Computed properties of PtPdGe4 (P4/mmm)

PtPdGe4 was built from PtPdSn4 (P4/mmm) by replacing Sn by Ge.

How was it computed?
We optimised the atoms and lattice with plane-wave PBEsol in our DFT code, keeping the symmetry. For comparison we relaxed it with the hybrid HSE06 (our DFT code), the machine-learned potential PET-OMAD-S and r2SCAN (VASP).

Computing times, on virtual CPUs of a shared AMD EPYC server
Method | k-points | One run
PBEsol (our DFT code) | 9×9×6 | 29 s on 1 CPU
r2SCAN (VASP) | 9×9×6 | not given
HSE06 (our DFT code) | 7×7×5 | 42 s on 4 CPUs
PET-OMAD-S | n/a | under 1 s on 1 CPU
PBEsol+DMFT (w2dynamics) | 8×8×6 | not given
One run is the wall time to compute the 6-atom cell from scratch, at fixed geometry with those k-points, plus any analysis of its bands, orbitals and charges, which differs between methods. DMFT's k-points and times are for primitive cells, which can have fewer atoms, and one run covers its bands and all the iterations of its loop.

PBEsol: This metal's shear constants change too much with the k-mesh or smearing to give. HSE06 tends to make a metal's bands too wide and its moments too large, so a GGA is often nearer to measurement. The density of states is a broadened average over interpolated bands, and can be 20% or more from the value at the Fermi level itself.

Where are the atoms?
The crystal is tetragonal (P4/mmm). Its primitive cell in fractional coordinates:
a, b, c = 4.225, 4.225, 6.038 Å; α, β, γ = 90°, 90°, 90°
Pd 0 0 0
Ge 0 0.5 0.2493
Ge 0 0.5 0.7507
Ge 0.5 0 0.2493
Ge 0.5 0 0.7507
Pt 0.5 0.5 0.5

What does the calculation predict?
Property | PBEsol | HSE06 | PET-OMAD-S | r2SCAN
Formation energy (eV/atom) | −0.301 | −0.296 | −0.317 | −0.208
Volume per atom (Å³) | 17.96 | 18.09 | 17.91 | 18.16
Bulk modulus (GPa) | 121 | 119 | 116 | n/a
Density of states at E_F (states/eV per atom) | 0.40 | 0.31 | n/a | 0.36
Highest phonon at Γ (cm⁻¹) | 207 | 209 | 199 | 209

It has no band gap in PBEsol. It has none in HSE06 either. Dynamical mean-field theory (PBEsol+DMFT in w2dynamics; U = 5.1 eV and J = 0.7 eV on Pd d) describes the paramagnet at 600 K. Such results depend on U and J. The paramagnet is a Fermi liquid. It has a mass enhancement of 1.0 and no large unscreened d moment.

What is known of its stability?
At 0 K, PBEsol finds no imaginary vibration at the zone centre.